Relaxed structures: Cd2HgTe3

One point defect at a time was put into Cd2HgTe3: Hg vacancy; Cd vacancy; Te vacancy (next to 2 Cd and 2 Hg). The perfect cell has 30 atoms. Its lattice was held, and the atoms relaxed.

Cd2HgTe3 (I-4m2), relaxed in r2SCAN (VASP):
{"group": "I-4m2", "cell": {"a": 4.652, "c": 19.613}, "sites": [["Cd", "4e", 0, 0, 0.3333], ["Hg", "2a", 0, 0, 0], ["Te", "2c", 0, 0.5, 0.25], ["Te", "4f", 0, 0.5, 0.5837]]}

A neutral Hg vacancy in Cd2HgTe3 (I-4m2), 30-atom cell, relaxed in r2SCAN (VASP):
{"group": "I-4", "cell": {"a": 10.403, "c": 19.613}, "sites": [["Cd", "4e", 0, 0, 0.3339], ["Cd", "8g", 0.0937, 0.2975, 0.836], ["Cd", "8g", 0.1025, 0.2951, 0.1632], ["Hg", "8g", 0.1064, 0.3078, 0.5101], ["Te", "2d", 0, 0.5, 0.75], ["Te", "4f", 0, 0.5, 0.082], ["Te", "8g", 0.0906, 0.8191, 0.9224], ["Te", "8g", 0.1008, 0.7992, 0.2502], ["Te", "8g", 0.1043, 0.8007, 0.5823]]}

A neutral Hg vacancy in Cd2HgTe3 (I-4m2), 30-atom cell, relaxed in PBE (VASP):
{"group": "I-4", "cell": {"a": 10.511, "c": 19.807}, "sites": [["Cd", "4e", 0, 0, 0.3337], ["Cd", "8g", 0.0936, 0.2976, 0.8358], ["Cd", "8g", 0.1029, 0.2953, 0.1635], ["Hg", "8g", 0.1069, 0.3071, 0.509], ["Te", "2d", 0, 0.5, 0.75], ["Te", "4f", 0, 0.5, 0.0824], ["Te", "8g", 0.091, 0.8183, 0.922], ["Te", "8g", 0.1005, 0.7994, 0.25], ["Te", "8g", 0.1036, 0.8004, 0.5827]]}

A neutral Cd vacancy in Cd2HgTe3 (I-4m2), 30-atom cell, relaxed in r2SCAN (VASP):
29
Lattice="-9.3045 4.6522 0 -4.6522 -9.3045 0 -6.9783 -2.3261 9.8066" pbc="T T T"
Hg -4.634 -9.184 0.07
Hg -9.323 -4.773 0.07
Hg -4.635 -4.757 0.087
Hg -4.669 0.105 0.087
Te -9.303 -2.34 1.631
Te -4.652 -2.326 1.636
Te -9.306 2.34 1.631
Te -9.097 -6.979 1.79
Te -4.86 -6.977 1.79
Cd -11.562 -6.98 3.186
Cd -11.699 -2.325 3.186
Cd -6.975 -2.411 3.344
Cd -11.634 2.411 3.344
Te -6.984 -4.841 4.777
Te -16.277 -4.463 4.777
Te -11.631 -4.652 4.887
Te -11.64 0.002 4.891
Te -6.969 -0.002 4.891
Cd -9.224 -9.315 6.47
Cd -14.022 -4.665 6.469
Cd -9.239 -4.639 6.469
Cd -14.037 0.011 6.47
Cd -9.304 0 6.549
Te -18.609 -6.978 8.166
Te -13.961 -6.967 8.179
Te -9.323 -6.985 8.154
Te -13.938 -2.32 8.154
Te -9.3 -2.337 8.179
Hg -16.283 -2.326 9.778

A neutral Cd vacancy in Cd2HgTe3 (I-4m2), 30-atom cell, relaxed in PBE (VASP):
29
Lattice="-9.4013 4.7006 0 -4.7006 -9.4013 0 -7.051 -2.3503 9.9036" pbc="T T T"
Hg -9.421 -4.813 0.069
Hg -4.684 -4.797 0.083
Hg -14.082 -4.588 0.069
Hg -4.717 0.096 0.083
Te -9.394 -2.364 1.654
Te -4.701 -2.35 1.661
Te -9.408 2.364 1.654
Te -9.211 -7.052 1.801
Te -4.891 -7.05 1.801
Cd -11.688 -7.048 3.219
Cd -11.815 -2.353 3.219
Cd -7.046 -2.432 3.388
Cd -11.757 2.432 3.388
Te -7.057 -4.886 4.826
Te -16.446 -4.515 4.826
Te -11.752 -4.701 4.939
Te -11.761 -0.004 4.941
Te -7.042 0.004 4.941
Cd -9.32 -9.412 6.532
Cd -14.17 -4.717 6.533
Cd -9.334 -4.684 6.533
Cd -14.183 0.011 6.532
Cd -9.401 0 6.61
Te -18.803 -7.051 8.239
Te -9.415 -7.056 8.229
Te -14.088 -2.346 8.229
Te -14.106 -7.043 8.257
Te -9.397 -2.358 8.257
Hg -16.452 -2.35 9.878

A neutral Te vacancy (next to 2 Cd and 2 Hg) in Cd2HgTe3 (I-4m2), 30-atom cell, relaxed in r2SCAN (VASP):
29
Lattice="-9.3045 4.6522 0 -4.6522 -9.3045 0 -6.9783 -2.3261 9.8066" pbc="T T T"
Hg -13.863 -4.814 0.241
Hg -9.24 -4.532 0.33
Hg -5.109 -4.625 0.471
Te -9.25 -2.043 1.539
Te -9.251 2.037 1.525
Te -9.24 -7.028 1.666
Te -4.553 -2.228 1.75
Te -13.835 -2.379 1.759
Cd -11.653 -6.996 3.194
Cd -7.022 -2.27 3.24
Cd -6.938 -6.996 3.313
Cd -11.389 -2.315 3.328
Cd -11.399 2.299 3.294
Te -11.569 -4.697 4.928
Te -6.819 -4.622 4.905
Te -16.119 -4.666 4.956
Te -11.541 0.001 4.999
Te -6.925 0.035 4.973
Cd -9.197 -9.659 6.377
Cd -9.187 -4.365 6.354
Cd -13.804 -4.52 6.697
Cd -13.826 -0.062 6.695
Cd -9.231 -0.042 6.663
Hg -8.565 -6.961 8.044
Te -13.948 -6.959 8.225
Te -18.523 -6.992 8.317
Te -9.239 -2.364 8.304
Te -14.203 -2.304 8.337
Hg -11.768 -2.336 9.661

A neutral Te vacancy (next to 2 Cd and 2 Hg) in Cd2HgTe3 (I-4m2), 30-atom cell, relaxed in PBE (VASP):
29
Lattice="-9.4013 4.7006 0 -4.7006 -9.4013 0 -7.051 -2.3503 9.9036" pbc="T T T"
Hg -14.021 -4.867 0.229
Hg -9.339 -4.571 0.303
Hg -5.162 -4.683 0.485
Te -9.344 -2.072 1.567
Te -9.332 2.067 1.558
Te -9.341 -7.086 1.689
Te -13.993 -2.414 1.788
Te -4.603 -2.26 1.78
Cd -11.765 -7.055 3.243
Cd -7.098 -2.307 3.279
Cd -11.511 2.322 3.327
Cd -7.024 -7.073 3.357
Cd -11.516 -2.333 3.356
Te -16.286 -4.722 5.006
Te -11.696 -4.729 4.98
Te -6.888 -4.674 4.96
Te -11.659 0.003 5.047
Te -7.001 0.028 5.012
Cd -9.298 -9.815 6.405
Cd -9.286 -4.35 6.389
Cd -9.324 -0.029 6.723
Cd -13.948 -4.565 6.771
Cd -13.962 -0.081 6.76
Hg -8.63 -7.032 8.087
Te -14.09 -7.028 8.308
Te -18.72 -7.085 8.392
Te -9.342 -2.366 8.386
Te -14.337 -2.332 8.43
Hg -11.887 -2.36 9.794
